Computed properties of Pb2F2ClI (P4mm)

The starting structure is that of PbFI (P4/nmm), with half of the I replaced by Cl in one ordered arrangement.

Quantum ESPRESSO relaxed the cell in rev-vdW-DF2, with PseudoDojo 0.4.1 norm-conserving PBE pseudopotentials, cutoffs of 80 Ry for the orbitals and 320 Ry for the density, and Gaussian smearing of 0.02 eV. That geometry also served for G0W0@PBE (VASP) and rSCAN (VASP).

Computing times, on virtual CPUs of a shared server
Method | k-points | One run
rev-vdW-DF2 (Quantum ESPRESSO) | 6×6×3 | 2.3 min on 4 CPUs
rSCAN (VASP) | 6×6×3 | not given
HSE06 (PySCF) | 3×3×2 | not given
G0W0@PBE (VASP) | 3×3×2 | not given
One run is the wall time to compute the 6-atom cell from scratch, at fixed geometry with those k-points, plus any analysis of its bands, orbitals and charges, which differs between methods.

The G0W0@PBE k-mesh misses a band edge, which was reached by a step of 0.12 eV along the rev-vdW-DF2 bands. Spin-orbit coupling is left out of the properties listed below, though the crystal holds I and Pb. The formation energy's elemental references include the I2 molecule.

{"space_group": "P4mm (No. 99)", "abc_angstrom": [4.165, 4.165, 8.138], "angles": [90, 90, 90], "sites": [["F", "2c", 0, 0.5, 0.009], ["Cl", "1a", 0, 0, 0.3173], ["I", "1b", 0.5, 0.5, 0.6311], ["Pb", "1a", 0, 0, 0.8344], ["Pb", "1b", 0.5, 0.5, 0.1991]]}

At 0 K, rev-vdW-DF2 finds no imaginary vibration at the zone centre.

Property | Method and value
Band gap (eV) | rev-vdW-DF2 gives 2.43, G0W0@PBE gives 3.54, rSCAN gives 2.89
Formation energy (eV/atom) | rev-vdW-DF2 gives −1.834
Volume per atom (Å³) | rev-vdW-DF2 gives 23.53
Harmonic-mean electron mass (m_e) | rev-vdW-DF2 gives 0.405, rSCAN gives 0.412
Highest TO phonon at Γ (cm⁻¹) | rev-vdW-DF2 gives 267

In rev-vdW-DF2 the gap is indirect; the valence edge is mainly I p; the conduction edge is mainly Pb p.